Relaxed structures: AuCr2FeO4

In AuCr2FeO4, every Fe atom was replaced by Mn, Co, Ga or Ru. Each began in the structure of AuCr2FeO4, and the atoms and the lattice relaxed within its symmetry.

AuCr2FeO4 (C2/m), spin-polarized, relaxed in PBE:
{"group": "C2/m", "cell": {"a": 12.135, "b": 3.008, "c": 5.186, "beta": 98.16}, "sites": [["Au", "2d", 0, 0.5, 0.5], ["Cr", "4i", 0.2472, 0.5, 0.2472], ["Fe", "2a", 0, 0, 0], ["O", "4i", 0.1612, 0, 0.0499], ["O", "4i", 0.1718, 0.5, 0.5624]]}

AuCr2GaO4 (C2/m), spin-polarized, not the ground state, relaxed in PBE:
{"group": "C2/m", "cell": {"a": 12.76, "b": 2.984, "c": 5.122, "beta": 97.83}, "sites": [["Au", "2d", 0, 0.5, 0.5], ["Cr", "4i", 0.2497, 0, 0.7526], ["Ga", "2a", 0, 0, 0], ["O", "4i", 0.1694, 0.5, 0.5558], ["O", "4i", 0.1712, 0, 0.0588]]}
